Relaxed structures: TaPd3

In TaPd3, every Pd atom was replaced by Al, Ni or Ga. Each began in the structure of TaPd3, and the atoms and the lattice relaxed within its symmetry.

TaNi3 (I4/mmm), relaxed in PBE (GPAW):
{"group": "I4/mmm", "cell": {"a": 3.636, "c": 7.499}, "sites": [["Ni", "2b", 0, 0, 0.5], ["Ni", "4d", 0, 0.5, 0.25], ["Ta", "2a", 0, 0, 0]]}

TaNi3 (I4/mmm), held on the lattice of TaPd3, spin-polarized, relaxed in PBE (GPAW):
{"group": "I4/mmm", "cell": {"a": 3.928, "c": 8.064}, "sites": [["Ni", "2b", 0, 0, 0.5], ["Ni", "4d", 0, 0.5, 0.25], ["Ta", "2a", 0, 0, 0]]}
